Relaxed structures: HfO2

Shear strain was applied to HfO2 between [001] and [110]. The strain is the decrease of the right angle between them, in hundredths of a radian. Only the atoms relaxed in the strained cells.

HfO2 (P42/nmc), relaxed in MS-B86bl (VASP):
{"group": "P4_2/nmc", "origin": 2, "cell": {"a": 3.576, "c": 5.234}, "sites": [["Hf", "2a", 0.25, 0.75, 0.25], ["O", "4d", 0.25, 0.25, 0.4414]]}

HfO2 (P42/nmc), relaxed in TPSS (VASP):
{"group": "P4_2/nmc", "origin": 2, "cell": {"a": 3.578, "c": 5.165}, "sites": [["Hf", "2a", 0.25, 0.75, 0.25], ["O", "4d", 0.25, 0.25, 0.4529]]}

HfO2 (P42/nmc), +1.8% shear strain between [001] and [110], relaxed in HSE06 (our DFT code):
{"group": "C2/c", "cell": {"a": 5.058, "b": 5.058, "c": 5.185, "beta": 91.03}, "sites": [["Hf", "4e", 0, 0.2454, 0.25], ["O", "8f", 0.2498, 0.0004, 0.5513]]}

HfO2 (P42/nmc), +1.8% shear strain between [001] and [110], relaxed in PBEsol (Quantum ESPRESSO):
{"group": "C2/c", "cell": {"a": 5.042, "b": 5.041, "c": 5.144, "beta": 91.03}, "sites": [["Hf", "4e", 0, 0.246, 0.25], ["O", "8f", 0.25, 0.0001, 0.0467]]}

HfO2 (P42/nmc), +1.8% shear strain between [001] and [110], relaxed in r2SCAN (our DFT code):
{"group": "C2/c", "cell": {"a": 5.059, "b": 5.058, "c": 5.203, "beta": 91.03}, "sites": [["Hf", "4e", 0, 0.2452, 0.25], ["O", "8f", 0.2498, 0.0005, 0.554]]}

HfO2 (P42/nmc), +1.8% shear strain between [001] and [110], relaxed in LDA (our DFT code):
{"group": "C2/c", "cell": {"a": 5.002, "b": 5.002, "c": 5.103, "beta": 91.03}, "sites": [["Hf", "4e", 0, 0.246, 0.25], ["O", "8f", 0.25, 0.4998, 0.9535]]}

HfO2 (P42/nmc), +1.8% shear strain between [001] and [110], relaxed in MS-B86bl (VASP):
{"group": "C2/c", "cell": {"a": 5.058, "b": 5.058, "c": 5.235, "beta": 91.03}, "sites": [["Hf", "4e", 0, 0.2441, 0.25], ["O", "8f", 0.2496, 0.0012, 0.5587]]}

HfO2 (P42/nmc), +1.8% shear strain between [001] and [110], relaxed in TPSS (VASP):
{"group": "C2/c", "cell": {"a": 5.06, "b": 5.06, "c": 5.165, "beta": 91.03}, "sites": [["Hf", "4e", 0, 0.246, 0.25], ["O", "8f", 0.25, 0.0001, 0.0472]]}

HfO2 (P42/nmc), +3.6% shear strain between [001] and [110], relaxed in HSE06 (our DFT code):
{"group": "C2/c", "cell": {"a": 5.059, "b": 5.058, "c": 5.185, "beta": 92.06}, "sites": [["Hf", "4e", 0, 0.2408, 0.25], ["O", "8f", 0.2495, 0.0008, 0.5518]]}

HfO2 (P42/nmc), +3.6% shear strain between [001] and [110], relaxed in PBEsol (Quantum ESPRESSO):
{"group": "C2/c", "cell": {"a": 5.042, "b": 5.041, "c": 5.145, "beta": 92.06}, "sites": [["Hf", "4e", 0, 0.242, 0.25], ["O", "8f", 0.2499, 0.0001, 0.0472]]}

HfO2 (P42/nmc), +3.6% shear strain between [001] and [110], relaxed in r2SCAN (our DFT code):
{"group": "C2/c", "cell": {"a": 5.059, "b": 5.058, "c": 5.204, "beta": 92.06}, "sites": [["Hf", "4e", 0, 0.2405, 0.25], ["O", "8f", 0.2496, 0.001, 0.5545]]}

HfO2 (P42/nmc), +3.6% shear strain between [001] and [110], relaxed in LDA (our DFT code):
{"group": "C2/c", "cell": {"a": 5.003, "b": 5.002, "c": 5.104, "beta": 92.06}, "sites": [["Hf", "4e", 0, 0.2421, 0.25], ["O", "8f", 0.25, 0.4996, 0.953]]}

HfO2 (P42/nmc), +3.6% shear strain between [001] and [110], relaxed in MS-B86bl (VASP):
{"group": "C2/c", "cell": {"a": 5.059, "b": 5.058, "c": 5.235, "beta": 92.06}, "sites": [["Hf", "4e", 0, 0.2386, 0.25], ["O", "8f", 0.2493, 0.0022, 0.5592]]}

HfO2 (P42/nmc), +3.6% shear strain between [001] and [110], relaxed in TPSS (VASP):
{"group": "C2/c", "cell": {"a": 5.061, "b": 5.06, "c": 5.166, "beta": 92.06}, "sites": [["Hf", "4e", 0, 0.2421, 0.25], ["O", "8f", 0.2499, 0.0001, 0.0478]]}

HfO2 (P42/nmc), +5.4% shear strain between [001] and [110], relaxed in HSE06 (our DFT code):
{"group": "C2/c", "cell": {"a": 5.06, "b": 5.058, "c": 5.186, "beta": 93.09}, "sites": [["Hf", "4e", 0, 0.2364, 0.25], ["O", "8f", 0.2494, 0.0012, 0.5527]]}

HfO2 (P42/nmc), +5.4% shear strain between [001] and [110], relaxed in PBEsol (Quantum ESPRESSO):
{"group": "C2/c", "cell": {"a": 5.043, "b": 5.041, "c": 5.146, "beta": 93.09}, "sites": [["Hf", "4e", 0, 0.238, 0.25], ["O", "8f", 0.2499, 0.0002, 0.048]]}

HfO2 (P42/nmc), +5.4% shear strain between [001] and [110], relaxed in r2SCAN (our DFT code):
{"group": "C2/c", "cell": {"a": 5.06, "b": 5.058, "c": 5.205, "beta": 93.09}, "sites": [["Hf", "4e", 0, 0.2359, 0.25], ["O", "8f", 0.2495, 0.0014, 0.5552]]}

HfO2 (P42/nmc), +5.4% shear strain between [001] and [110], relaxed in LDA (our DFT code):
{"group": "C2/c", "cell": {"a": 5.004, "b": 5.002, "c": 5.105, "beta": 93.09}, "sites": [["Hf", "4e", 0, 0.2382, 0.25], ["O", "8f", 0.2499, 0.4995, 0.9522]]}

HfO2 (P42/nmc), +5.4% shear strain between [001] and [110], relaxed in MS-B86bl (VASP):
{"group": "C2/c", "cell": {"a": 5.06, "b": 5.058, "c": 5.236, "beta": 93.09}, "sites": [["Hf", "4e", 0, 0.2335, 0.25], ["O", "8f", 0.249, 0.0031, 0.5598]]}

HfO2 (P42/nmc), +5.4% shear strain between [001] and [110], relaxed in TPSS (VASP):
{"group": "C2/c", "cell": {"a": 5.062, "b": 5.06, "c": 5.167, "beta": 93.09}, "sites": [["Hf", "4e", 0, 0.2381, 0.25], ["O", "8f", 0.2499, 0.0001, 0.0487]]}
